Relaxed structures from a DFT study of Sr on Si's site in Si3N4 (P63/m)

They can include metastable forms and reference structures, such as a clean host or a free molecule. Learned potentials proposed many of the starting structures, and made any amorphous part.

A periodic cell (N96Si71Sr, charge +2), relaxed in r2SCAN:
168
Lattice="0 13.1731 0 11.4083 6.5866 0 -3.8028 6.5866 -11.6244" pbc="T T T"
Sr 6.855 17.034 -10.958
N -2.139 8.822 -10.875
N 1.115 10.941 -10.906
N 3.852 10.925 -10.898
Si -1.731 11.734 -10.915
Si 5.412 11.68 -10.898
Si 2.492 12.017 -10.903
N -2.418 13.296 -10.902
N 5.165 13.373 -10.9
N 1.349 15.134 -10.905
Si -0.226 15.844 -10.904
N -2.796 17.605 -10.896
N -0.051 17.567 -10.903
N 4.537 17.866 -10.899
Si 1.536 18.22 -10.9
Si -1.406 18.627 -10.897
Si 5.23 19.45 -10.893
N 1.43 19.953 -10.901
N 5.097 21.43 -10.892
Si 3.551 22.412 -10.896
N -2.416 9.996 -10.408
Si 2.202 14.685 -9.461
N -1.028 15.324 -9.459
N 3.781 15.388 -9.483
N 7.623 21.963 -9.472
N -1.431 6.385 -9.433
N 0.04 8.773 -9.415
Si 0.384 10.461 -9.401
N 6.222 11.169 -9.45
N -1.099 11.39 -9.366
N 2.4 12.956 -9.45
Si -2.419 14.314 -9.438
Si 5.203 14.345 -9.436
Si 3.903 17.094 -9.407
N 2.331 17.771 -9.424
N 6.081 19.6 -9.422
Si 1.402 20.878 -9.431
N 2.799 21.904 -9.431
Si 7.821 23.696 -9.442
Si -1.538 8.081 -9.328
N 6.524 15.331 -9.346
Si 6.057 21.338 -9.341
N 7.624 17.584 -8.14
Si -1.403 5.423 -7.967
N -2.402 8.58 -7.951
Si 3.585 9.276 -7.967
N 3.818 10.973 -8
Si -2.186 11.676 -7.976
Si 5.399 11.657 -7.988
Si 2.469 12.036 -7.974
N -2.421 13.387 -7.991
N 5.161 13.357 -7.987
N 1.368 15.133 -8.009
Si -0.216 15.83 -7.999
Si 7.379 15.814 -8.027
N -0.038 17.552 -7.979
N 4.782 17.619 -8.01
Si 1.543 18.229 -7.963
Si 6.205 18.597 -7.999
N 1.396 19.954 -7.977
N 5.185 21.779 -7.954
N 8.609 24.173 -7.987
N 1.118 10.949 -7.941
Si 5.202 14.337 -6.56
Si 2.223 14.701 -6.561
N -1.018 15.345 -6.551
N 3.813 15.378 -6.564
N 6.205 19.555 -6.558
N -1.409 6.379 -6.524
Si 1.385 7.739 -6.526
Si -1.584 8.106 -6.508
N 2.792 8.748 -6.529
N 0.007 8.781 -6.524
Si 0.23 10.494 -6.518
Si 7.807 10.504 -6.528
N -1.358 11.214 -6.54
N 6.231 11.204 -6.539
N 2.397 12.978 -6.532
N 6.605 15.363 -6.526
Si 4.004 17.09 -6.543
N 2.41 17.781 -6.535
Si 8.986 20.924 -6.527
Si 6.017 21.283 -6.508
N 7.605 21.959 -6.541
Si 1.592 5.067 -5.08
Si -1.382 5.427 -5.073
N 1.405 6.79 -5.079
N 5.177 8.559 -5.072
Si 3.594 9.265 -5.077
N 1.024 11.002 -5.071
N 3.799 10.982 -5.087
N 8.619 11.005 -5.079
Si 5.389 11.663 -5.098
Si 2.422 12.027 -5.081
N 5.216 13.385 -5.099
N 8.99 15.147 -5.072
N 1.388 15.162 -5.118
Si -0.202 15.844 -5.103
Si 7.404 15.85 -5.089
N 4.823 17.603 -5.109
N 7.615 17.57 -5.114
Si 9.205 18.252 -5.083
Si 6.233 18.611 -5.098
N 9.015 19.972 -5.087
N 0.001 4.392 -5.048
N 6.209 6.393 -3.65
Si 5.195 14.332 -3.656
Si 2.23 14.716 -3.681
N -1.001 15.348 -3.665
N 3.821 15.379 -3.659
Si 4.037 17.092 -3.658
N 2.442 4.627 -3.633
Si 1.382 7.747 -3.638
Si 6.019 8.114 -3.624
N 0.006 8.788 -3.616
N 2.783 8.758 -3.629
N 7.61 8.79 -3.624
Si 0.208 10.508 -3.629
Si 7.8 10.502 -3.638
N 6.21 11.194 -3.64
N 2.383 12.989 -3.632
N 10.008 12.963 -3.613
Si 9.829 14.695 -3.644
N 6.602 15.342 -3.636
N 10.038 17.795 -3.636
Si 8.995 20.918 -3.625
Si -0.221 2.623 -2.18
Si 1.619 5.08 -2.189
Si 6.272 5.452 -2.205
N 1.371 6.793 -2.181
N 5.17 8.558 -2.173
Si 3.582 9.259 -2.179
N 1.002 11.017 -2.17
N 3.751 10.986 -2.177
N 8.587 11.024 -2.167
Si 5.341 11.648 -2.215
Si 2.389 12.048 -2.18
Si 10.005 12.008 -2.172
N 5.205 13.372 -2.202
N 1.427 15.217 -2.229
N 8.994 15.193 -2.206
Si 7.394 15.863 -2.2
N 4.914 17.556 -2.237
N 7.621 17.561 -2.178
Si 9.2 18.244 -2.188
N 8.957 19.943 -2.196
N 0.013 4.393 -2.004
Si 4.165 3.895 -0.783
N 2.638 4.727 -0.816
N 10.374 8.69 -0.845
Si 7.699 10.513 -0.769
N 6.131 11.187 -0.754
Si 2.298 14.751 -0.84
Si 9.86 14.75 -0.818
N 3.882 15.375 -0.766
N 6.209 6.375 -0.73
Si 1.381 7.728 -0.739
Si 9.014 7.746 -0.741
Si 6.01 8.104 -0.721
N 2.772 8.739 -0.723
N 0.017 8.791 -0.695
N 7.598 8.804 -0.698
Si 0.213 10.525 -0.723
N 2.349 13.031 -0.707
N 9.881 13.009 -0.744
Si 5.223 14.292 -0.748
N 6.621 15.31 -0.738
N 10.023 17.759 -0.724

A periodic cell (N96Si71Sr, charge +4), relaxed in r2SCAN:
168
Lattice="0 13.1731 0 11.4083 6.5866 0 -3.8028 6.5866 -11.6244" pbc="T T T"
N -2.269 8.59 -10.893
N 3.744 10.921 -10.901
N 1 11.023 -10.893
Si 5.308 11.528 -10.896
Si -1.641 11.886 -10.888
Si 2.413 12.025 -10.892
N 5.099 13.29 -10.893
Sr 7.638 13.291 -10.894
N -2.371 13.38 -10.884
N 1.334 15.082 -10.886
Si -0.22 15.818 -10.88
N 6.918 15.903 -10.893
N 0.057 17.516 -10.887
N -2.734 17.562 -10.895
N 4.736 17.592 -10.896
Si 1.618 18.232 -10.897
Si -1.257 18.559 -10.892
Si 5.685 18.943 -10.9
N 1.429 19.949 -10.904
N 5.183 21.737 -10.904
Si 3.566 22.386 -10.908
N 6.488 15.359 -9.706
N -1.429 6.366 -9.458
Si -1.503 8.141 -9.477
N 6.273 11.228 -9.477
Si 5.013 14.274 -9.471
N 3.737 15.373 -9.458
N 7.609 21.937 -9.456
N 0.081 8.771 -9.412
Si 0.303 10.456 -9.402
N -1.278 11.236 -9.405
N 2.414 12.961 -9.432
Si -2.416 14.34 -9.395
Si 2.145 14.669 -9.42
N -1.027 15.349 -9.415
Si 3.953 17.073 -9.402
N 2.412 17.794 -9.425
N 6.109 19.594 -9.436
Si 1.428 20.879 -9.432
Si 6.006 21.347 -9.42
N 2.815 21.905 -9.439
Si 7.855 23.629 -9.432
N 7.607 17.588 -8.187
N -2.438 8.543 -8.058
Si 7.422 15.882 -8.106
Si -1.382 5.424 -7.98
Si 3.592 9.274 -7.977
N 1.061 10.989 -7.962
N 3.829 10.991 -8.01
Si -2.204 11.675 -7.988
Si 5.418 11.653 -7.991
Si 2.444 12.024 -7.963
N -2.406 13.386 -7.966
N 5.259 13.397 -8.031
N 1.352 15.128 -7.963
N -0.008 17.559 -7.973
N 4.824 17.555 -7.999
Si 1.577 18.236 -7.962
Si 6.202 18.595 -7.998
N 1.414 19.952 -7.98
N 5.189 21.77 -7.979
N 8.624 24.161 -7.992
Si -0.221 15.848 -7.943
Si -1.608 8.1 -6.561
N -0.017 8.782 -6.552
Si 5.199 14.352 -6.561
N 3.802 15.367 -6.551
N 6.597 15.388 -6.645
N 6.196 19.547 -6.561
N -1.423 6.378 -6.541
Si 1.376 7.746 -6.537
N 2.78 8.77 -6.537
Si 0.211 10.495 -6.525
Si 7.819 10.495 -6.528
N -1.384 11.204 -6.545
N 6.246 11.218 -6.548
N 2.41 12.974 -6.522
Si 2.205 14.692 -6.506
N -1.024 15.361 -6.484
Si 4.003 17.081 -6.524
N 2.421 17.778 -6.522
Si 8.991 20.925 -6.496
Si 6.016 21.28 -6.528
N 7.605 21.953 -6.532
Si 1.591 5.073 -5.068
Si -1.386 5.433 -5.08
N 1.406 6.795 -5.086
N 5.176 8.551 -5.084
Si 3.593 9.266 -5.082
N 1.017 11.001 -5.08
N 3.809 10.985 -5.083
N 8.63 10.99 -5.08
Si 5.399 11.666 -5.096
Si 2.423 12.019 -5.072
N 5.236 13.397 -5.116
N 1.364 15.14 -5.05
N 8.966 15.136 -5.112
Si 7.394 15.859 -5.142
N 4.817 17.589 -5.086
N 7.609 17.576 -5.134
Si 9.202 18.252 -5.081
Si 6.221 18.606 -5.094
N -0.002 4.399 -5.026
Si -0.21 15.857 -5.02
N 9.038 19.98 -5.045
Si 5.182 14.339 -3.656
Si 9.812 14.695 -3.659
N 6.581 15.371 -3.675
N 2.417 4.615 -3.605
N 6.216 6.383 -3.641
Si 1.378 7.748 -3.645
Si 6.012 8.103 -3.635
N -0.006 8.781 -3.633
N 2.775 8.767 -3.631
N 7.608 8.778 -3.604
Si 0.211 10.496 -3.638
Si 7.81 10.493 -3.642
N 6.232 11.198 -3.644
N 2.384 12.967 -3.613
N 9.99 12.962 -3.615
Si 2.196 14.687 -3.602
N 3.787 15.37 -3.622
Si 4.011 17.083 -3.637
N 10.04 17.799 -3.627
Si 9.005 20.937 -3.598
N -1.005 2.209 -3.518
Si 1.596 5.088 -2.164
Si 6.245 5.436 -2.198
N 1.389 6.798 -2.175
N 5.158 8.54 -2.181
Si 3.583 9.261 -2.185
N 1.016 10.992 -2.172
N 3.797 10.973 -2.168
N 8.63 10.965 -2.168
Si 5.383 11.652 -2.207
Si 2.422 12.011 -2.178
Si 10.004 12.01 -2.176
N 5.222 13.37 -2.209
N 8.986 15.183 -2.208
Si 7.391 15.863 -2.221
N 4.861 17.576 -2.2
N 7.629 17.578 -2.172
Si 9.219 18.238 -2.179
Si -0.183 2.708 -2.057
N 1.366 15.132 -2.103
N 9.062 19.981 -2.131
N -0.001 4.414 -1.977
Si 4.103 3.87 -0.758
Si 7.757 10.486 -0.765
Si 5.231 14.294 -0.753
Si 9.805 14.761 -0.765
N 6.617 15.321 -0.755
N 3.883 15.358 -0.759
N 2.522 4.649 -0.747
N 6.218 6.373 -0.728
Si 8.818 7.687 -0.691
Si 1.384 7.753 -0.749
Si 5.949 8.082 -0.727
N 0 8.765 -0.71
N 2.775 8.761 -0.717
N 7.542 8.786 -0.7
Si 0.248 10.456 -0.734
N 6.217 11.21 -0.743
N 2.374 12.953 -0.701
N 9.907 13.01 -0.74
Si 2.299 14.728 -0.684
N 10.072 17.812 -0.693
N 10.292 8.771 -0.457

A periodic cell (N96Si71Sr, charge -1, atomic moments summing to 0.7 μB), relaxed in r2SCAN:
168
Lattice="0 13.1731 0 11.4083 6.5866 0 -3.8028 6.5866 -11.6244" pbc="T T T"
N -2.189 8.7 -10.897
N 3.759 10.948 -10.897
N 1.022 10.996 -10.899
Si -2.153 11.604 -10.899
Si 5.306 11.644 -10.899
Si 2.401 12.025 -10.899
N -2.343 13.37 -10.899
N 5.069 13.371 -10.901
Sr 7.551 13.614 -10.903
N 1.32 15.106 -10.9
Si -0.235 15.839 -10.899
N -2.784 17.621 -10.897
N 0.019 17.551 -10.9
N 4.783 17.587 -10.904
N 7.636 17.795 -10.89
Si 1.609 18.238 -10.9
Si -1.312 18.608 -10.897
Si 6.167 18.605 -10.903
N 1.407 19.959 -10.898
N 5.202 21.761 -10.899
Si 3.601 22.405 -10.898
N -1.438 6.41 -9.457
Si -1.507 8.208 -9.464
N 6.24 11.264 -9.463
N 7.603 21.95 -9.453
N 0.1 8.801 -9.379
Si 0.245 10.51 -9.427
N -1.328 11.218 -9.424
N 2.364 12.961 -9.44
Si -2.422 14.312 -9.446
Si 5.099 14.357 -9.398
Si 2.159 14.683 -9.443
N -1.045 15.369 -9.442
N 3.721 15.379 -9.447
Si 4.003 17.075 -9.446
N 2.418 17.793 -9.442
N 6.135 19.559 -9.442
Si 1.42 20.901 -9.434
Si 6.008 21.272 -9.443
N 2.831 21.89 -9.445
Si 7.811 23.659 -9.443
N 6.502 15.216 -9.323
Si 7.369 15.802 -8.054
Si -1.397 5.452 -7.997
N -2.393 8.587 -8.003
Si 3.599 9.246 -7.988
N 1.036 11.004 -7.969
N 3.795 10.955 -8.003
Si -2.227 11.631 -8
Si 5.369 11.659 -7.983
Si 2.43 12.023 -7.979
N 5.074 13.343 -7.957
N -2.41 13.369 -7.996
N 1.343 15.136 -7.984
Si -0.23 15.858 -7.987
N 7.593 17.544 -7.995
N -0.019 17.576 -8
N 4.8 17.589 -7.994
Si 1.584 18.232 -7.988
Si 6.22 18.584 -8.002
N 1.414 19.953 -7.984
N 5.193 21.747 -7.988
N 8.608 24.182 -7.997
N -1.419 6.387 -6.54
Si 1.376 7.738 -6.536
Si -1.597 8.119 -6.549
N 2.786 8.748 -6.54
N 0.004 8.783 -6.52
Si 0.206 10.5 -6.533
Si 7.806 10.5 -6.538
N -1.378 11.205 -6.537
N 6.222 11.205 -6.543
N 2.379 12.97 -6.528
Si 5.187 14.33 -6.54
Si 2.207 14.697 -6.536
N 6.605 15.322 -6.522
N -1.033 15.354 -6.543
N 3.798 15.371 -6.542
Si 4.006 17.083 -6.544
N 2.414 17.778 -6.537
N 6.191 19.548 -6.548
Si 8.982 20.909 -6.544
Si 6.015 21.271 -6.539
N 7.602 21.956 -6.545
N -0.01 4.389 -5.091
Si 1.583 5.058 -5.082
Si -1.388 5.432 -5.087
N 1.405 6.786 -5.085
N 5.171 8.555 -5.091
Si 3.587 9.259 -5.089
N 1.012 11 -5.077
N 3.791 10.977 -5.09
N 8.611 11.006 -5.09
Si 5.382 11.659 -5.089
Si 2.411 12.024 -5.079
N 5.201 13.377 -5.079
N 1.375 15.149 -5.088
N 8.99 15.149 -5.083
Si -0.217 15.839 -5.081
Si 7.397 15.836 -5.091
N 4.812 17.587 -5.094
N 7.6 17.56 -5.077
Si 9.189 18.242 -5.089
Si 6.219 18.6 -5.095
N 9.003 19.964 -5.097
N 2.423 4.615 -3.633
N 6.184 6.381 -3.646
Si 1.375 7.733 -3.632
Si 6.007 8.104 -3.637
N 0.002 8.782 -3.624
N 2.77 8.766 -3.639
N 7.596 8.784 -3.642
Si 0.202 10.499 -3.631
Si 7.805 10.497 -3.636
N 6.213 11.19 -3.64
N 2.38 12.976 -3.628
N 9.995 12.964 -3.632
Si 5.182 14.329 -3.634
Si 2.202 14.709 -3.623
Si 9.821 14.688 -3.638
N -1.006 15.327 -3.649
N 6.594 15.335 -3.629
N 3.804 15.369 -3.648
Si 4.01 17.086 -3.64
N 10.03 17.795 -3.631
Si 8.987 20.917 -3.637
N -0.015 4.373 -2.171
Si 1.575 5.042 -2.172
Si 6.233 5.434 -2.194
N 1.398 6.782 -2.18
N 5.142 8.546 -2.192
Si 3.571 9.271 -2.188
N 1.004 11.007 -2.171
N 3.783 10.988 -2.177
N 8.601 11.004 -2.188
Si 5.385 11.648 -2.187
Si 2.406 12.039 -2.172
Si 10.02 12.001 -2.177
N 5.216 13.368 -2.186
N 1.405 15.172 -2.167
N 8.999 15.164 -2.187
Si 7.403 15.832 -2.185
N 7.599 17.543 -2.165
N 4.837 17.593 -2.203
Si 9.172 18.246 -2.192
N 8.878 19.931 -2.219
Si -0.241 2.631 -2.117
Si 8.899 7.772 -0.778
N 10.298 8.638 -0.848
N 3.902 15.387 -0.792
Si 4.048 3.924 -0.745
N 2.473 4.629 -0.748
N 6.167 6.374 -0.733
Si 1.38 7.725 -0.728
Si 5.96 8.095 -0.732
N -0.003 8.776 -0.718
N 2.758 8.781 -0.734
N 7.52 8.793 -0.734
Si 0.206 10.485 -0.726
Si 7.805 10.487 -0.735
N 6.219 11.205 -0.735
N 2.364 12.997 -0.713
N 9.933 12.974 -0.738
Si 5.224 14.315 -0.737
Si 9.81 14.687 -0.733
Si 2.296 14.795 -0.707
N 6.635 15.304 -0.727
N 10.043 17.852 -0.71

A periodic cell (N96Si71Sr, charge +3, atomic moments summing to 0.7 μB), relaxed in r2SCAN:
168
Lattice="0 13.1731 0 11.4083 6.5866 0 -3.8028 6.5866 -11.6244" pbc="T T T"
N -2.228 8.61 -10.89
N 3.752 10.94 -10.9
N 1.006 11.024 -10.891
Si 5.309 11.579 -10.896
Si -1.652 11.882 -10.885
Si 2.413 12.035 -10.891
N 5.088 13.33 -10.892
N -2.372 13.385 -10.882
Sr 7.625 13.372 -10.892
N 1.327 15.089 -10.885
Si -0.224 15.826 -10.878
N 6.794 16.067 -10.891
N 0.044 17.525 -10.886
N -2.746 17.581 -10.892
N 4.674 17.635 -10.896
Si 1.608 18.237 -10.895
Si -1.27 18.573 -10.89
Si 5.723 18.905 -10.899
N 1.436 19.956 -10.903
N 5.189 21.746 -10.902
Si 3.578 22.402 -10.908
N 6.508 15.337 -9.644
N -1.421 6.375 -9.453
Si -1.491 8.156 -9.481
N 6.265 11.247 -9.475
Si 5.049 14.325 -9.46
N 3.727 15.382 -9.454
N 7.608 21.95 -9.454
N 0.101 8.778 -9.393
Si 0.308 10.462 -9.399
N -1.272 11.246 -9.4
N 2.397 12.966 -9.43
Si -2.42 14.346 -9.392
Si 2.145 14.677 -9.42
N -1.03 15.356 -9.412
Si 3.939 17.08 -9.401
N 2.391 17.793 -9.419
N 6.128 19.589 -9.441
Si 1.438 20.887 -9.431
Si 6.009 21.343 -9.425
N 2.827 21.912 -9.441
Si 7.844 23.649 -9.433
N 7.608 17.579 -8.178
Si 7.419 15.856 -8.136
Si -1.386 5.436 -7.98
N -2.413 8.559 -8.048
Si 3.598 9.28 -7.979
N 1.063 10.997 -7.956
N 3.828 10.996 -8.007
Si -2.21 11.671 -7.985
Si 5.413 11.673 -7.993
Si 2.445 12.033 -7.963
N -2.408 13.388 -7.964
N 5.236 13.406 -8.023
N 1.349 15.134 -7.96
N -0.016 17.564 -7.964
N 4.808 17.579 -7.999
Si 1.568 18.241 -7.959
Si 6.208 18.59 -7.999
N 1.421 19.958 -7.977
N 5.191 21.766 -7.982
N 8.619 24.173 -7.991
Si -0.223 15.853 -7.939
Si -1.601 8.111 -6.562
Si 5.202 14.361 -6.56
N 6.607 15.384 -6.643
N 6.203 19.55 -6.562
N -1.419 6.385 -6.537
Si 1.381 7.752 -6.535
N -0.008 8.788 -6.54
N 2.786 8.774 -6.537
Si 0.213 10.502 -6.521
Si 7.815 10.504 -6.529
N -1.38 11.212 -6.541
N 6.241 11.225 -6.549
N 2.408 12.981 -6.519
Si 2.207 14.701 -6.506
N -1.023 15.365 -6.479
N 3.804 15.378 -6.547
Si 4.002 17.092 -6.525
N 2.415 17.782 -6.52
Si 8.991 20.93 -6.496
Si 6.018 21.282 -6.53
N 7.605 21.961 -6.532
Si 1.589 5.076 -5.065
Si -1.385 5.439 -5.078
N 1.408 6.799 -5.084
N 5.177 8.555 -5.085
Si 3.594 9.272 -5.082
N 1.017 11.009 -5.074
N 3.806 10.991 -5.084
N 8.625 11.002 -5.081
Si 5.395 11.674 -5.099
Si 2.422 12.029 -5.069
N 5.235 13.404 -5.112
N 8.975 15.142 -5.108
Si 7.399 15.86 -5.148
N 4.817 17.6 -5.087
N 7.611 17.579 -5.131
Si 9.201 18.258 -5.078
Si 6.225 18.612 -5.094
N -0.003 4.402 -5.024
N 1.369 15.149 -5.05
Si -0.208 15.857 -5.01
N 9.034 19.985 -5.046
Si 5.187 14.347 -3.654
Si 9.815 14.697 -3.656
N 6.59 15.375 -3.675
N 2.419 4.623 -3.604
N 6.216 6.39 -3.642
Si 1.378 7.752 -3.642
Si 6.014 8.111 -3.634
N -0.004 8.787 -3.628
N 2.775 8.772 -3.631
N 7.608 8.789 -3.61
Si 0.209 10.504 -3.632
Si 7.806 10.504 -3.641
N 6.224 11.202 -3.647
N 2.386 12.976 -3.612
N 9.997 12.965 -3.611
Si 2.202 14.7 -3.597
N 3.795 15.378 -3.629
Si 4.014 17.09 -3.637
N 10.039 17.808 -3.623
Si 9.007 20.945 -3.597
N -0.997 2.205 -3.515
Si 1.59 5.084 -2.162
Si 6.246 5.445 -2.196
N 1.388 6.8 -2.173
N 5.154 8.545 -2.183
Si 3.582 9.268 -2.183
N 1.011 11.001 -2.168
N 3.789 10.98 -2.174
N 8.613 10.989 -2.168
Si 5.375 11.656 -2.208
Si 2.417 12.023 -2.173
Si 10.01 12.004 -2.173
N 5.229 13.376 -2.209
N 8.99 15.18 -2.203
Si 7.398 15.868 -2.22
N 4.863 17.585 -2.202
N 7.629 17.583 -2.173
Si 9.214 18.259 -2.177
N 1.39 15.148 -2.109
N 9.038 19.991 -2.136
Si -0.188 2.683 -2.022
N -0.001 4.405 -1.982
Si 4.109 3.876 -0.757
Si 7.742 10.494 -0.766
Si 5.24 14.302 -0.752
Si 9.808 14.757 -0.757
N 6.628 15.329 -0.753
N 3.902 15.366 -0.772
N 2.528 4.659 -0.747
N 6.201 6.379 -0.728
Si 8.852 7.739 -0.699
Si 1.38 7.759 -0.748
Si 5.95 8.09 -0.725
N -0.001 8.777 -0.708
N 2.771 8.768 -0.717
N 7.531 8.796 -0.704
Si 0.237 10.476 -0.727
N 6.195 11.209 -0.747
N 2.381 12.963 -0.701
N 9.926 13.005 -0.733
Si 2.311 14.743 -0.676
N 10.066 17.832 -0.693
N 10.311 8.75 -0.515

A periodic cell (N48Si35Sr, charge +4), relaxed in HSE06:
84
Lattice="3.8028 -6.5866 5.8122 -7.6055 0 5.8122 -3.8028 -6.5866 -5.8122" pbc="T T T"
Sr -3.779 -6.43 -5.095
N -2.419 -4.533 -2.269
N -2.774 -8.761 -2.174
N -6.136 -6.34 -2.242
N -4.774 -4.361 -0.855
Si -3.645 -9.231 -0.761
N -5.182 -8.501 -0.751
N -1.515 -6.7 -0.76
Si -6.153 -5.406 -0.775
Si -1.613 -4.954 -0.792
N -9.003 -6.767 -0.702
N -1.335 -1.911 -0.722
N -1.138 -10.932 -0.437
N -0.736 -10.409 0.724
N -2.878 -8.692 0.722
Si -5.975 -8.061 0.725
Si -8.854 -7.74 0.734
Si -1.946 -7.328 0.713
N -6.142 -6.34 0.695
N -2.431 -4.577 0.697
Si -4.039 -3.909 0.665
N -3.855 -2.203 0.662
Si -2.286 -1.608 0.709
N -7.535 -8.775 0.77
N -1.136 -10.927 1.885
Si -2.611 -12.037 2.142
Si -9.098 -4.987 2.125
N -1.331 -1.924 2.132
Si -5.479 -11.635 2.214
N -3.886 -10.929 2.171
Si -3.646 -9.23 2.208
N -5.198 -8.509 2.212
N -9.024 -6.774 2.181
N -1.482 -6.699 2.173
Si -6.166 -5.415 2.168
Si 1.413 -5.351 2.232
Si -1.602 -4.952 2.189
N -7.513 -4.361 2.215
N -4.794 -4.377 2.151
N 0.009 -4.37 2.181
Si -7.284 -2.679 2.208
Si 0.254 -2.681 2.176
N 0.033 -8.698 3.448
Si -0.181 -10.401 3.486
N -2.723 -8.766 3.591
Si 1.631 -8.046 3.616
Si -9.001 -7.713 3.642
Si -1.373 -7.697 3.598
N -6.188 -6.338 3.642
N -2.438 -4.543 3.634
Si -4.024 -3.848 3.625
N -3.777 -2.142 3.601
Si -2.194 -1.488 3.603
Si -5.15 -1.112 3.643
N -6.262 -11.195 3.711
Si -6.011 -8.044 3.667
N 1.446 -6.316 3.672
N -6.527 -2.155 3.658
Si -7.795 -10.416 3.773
N -7.603 -8.716 3.835
N -3.709 -10.952 5.024
Si -5.297 -11.582 5.131
Si -3.492 -9.268 5.054
N -5.065 -8.483 5.064
N -1.381 -6.756 5.055
Si -6.212 -5.363 5.064
Si 1.198 -5.448 5.128
Si -1.663 -5.038 5.093
N -7.612 -4.365 5.092
N -4.83 -4.334 5.101
N -0.07 -4.343 5.108
Si -7.342 -2.679 5.08
N -6.066 -11.155 6.535
N -2.792 -8.689 6.532
Si -5.385 -7.799 6.544
Si -1.379 -7.684 6.528
N 1.295 -6.436 6.536
N -6.528 -2.153 6.541
N -6.113 -6.305 6.561
N -2.486 -4.646 6.559
Si -4.023 -3.883 6.586
N -5.046 -8.462 8.028
N -1.383 -6.755 7.998
N -4.815 -4.318 8.103

A periodic cell (N48Si35Sr, charge +3, net moment 1 μB), relaxed in HSE06:
84
Lattice="3.8028 -6.5866 5.8122 -7.6055 0 5.8122 -3.8028 -6.5866 -5.8122" pbc="T T T"
Sr -3.776 -6.353 -5.092
N -2.394 -4.543 -2.257
N -2.796 -8.741 -2.177
N -6.156 -6.338 -2.233
Si -3.663 -9.234 -0.765
N -5.205 -8.509 -0.756
N -1.488 -6.718 -0.75
Si -6.142 -5.405 -0.771
Si -1.603 -4.965 -0.782
N -4.755 -4.377 -0.847
N -9.001 -6.763 -0.703
N -1.34 -1.894 -0.72
N -1.105 -10.979 -0.514
N -0.82 -10.255 0.724
N -2.934 -8.668 0.72
Si -5.987 -8.065 0.724
Si -8.867 -7.737 0.733
Si -1.892 -7.394 0.712
N -6.143 -6.343 0.699
N -2.418 -4.571 0.7
Si -4.024 -3.907 0.661
N -3.85 -2.196 0.666
Si -2.291 -1.567 0.708
N -7.55 -8.779 0.766
N -1.095 -10.976 1.963
Si -9.081 -4.987 2.13
N -4.781 -4.383 2.148
N -1.344 -1.909 2.132
Si -2.558 -11.989 2.154
Si -5.467 -11.635 2.211
N -3.882 -10.931 2.165
Si -3.66 -9.235 2.209
N -5.216 -8.518 2.212
N -9.013 -6.775 2.184
N -1.459 -6.718 2.165
Si -6.156 -5.417 2.17
Si 1.409 -5.353 2.23
Si -1.598 -4.966 2.183
N -7.496 -4.361 2.233
N 0.008 -4.363 2.177
Si -7.286 -2.679 2.209
Si 0.237 -2.666 2.174
Si -0.181 -10.446 3.46
N 0.031 -8.725 3.454
N -2.743 -8.746 3.59
Si 1.615 -8.047 3.62
Si -9 -7.725 3.638
Si -1.368 -7.712 3.6
N -6.186 -6.346 3.643
N -2.439 -4.563 3.629
Si -4.018 -3.855 3.623
N -3.786 -2.147 3.599
Si -2.208 -1.477 3.6
Si -5.156 -1.109 3.643
N -6.239 -11.187 3.703
Si -6.028 -8.059 3.666
N 1.416 -6.322 3.662
N -6.537 -2.148 3.663
Si -7.803 -10.456 3.799
N -7.613 -8.74 3.829
N -3.694 -10.948 5.017
Si -5.284 -11.575 5.13
Si -3.494 -9.266 5.054
N -5.073 -8.487 5.065
N -1.397 -6.767 5.054
Si -6.21 -5.365 5.062
Si 1.244 -5.404 5.115
Si -1.656 -5.049 5.09
N -7.605 -4.362 5.099
N -4.824 -4.344 5.099
N -0.075 -4.345 5.098
Si -7.356 -2.667 5.085
N -6.02 -11.134 6.539
N -2.791 -8.696 6.533
Si -5.411 -7.816 6.545
Si -1.382 -7.686 6.529
N 1.29 -6.403 6.536
N -6.544 -2.136 6.542
N -6.127 -6.315 6.557
N -2.481 -4.647 6.555
Si -4.02 -3.891 6.589
N -5.051 -8.463 8.03
N -1.404 -6.76 7.997
N -4.808 -4.337 8.097
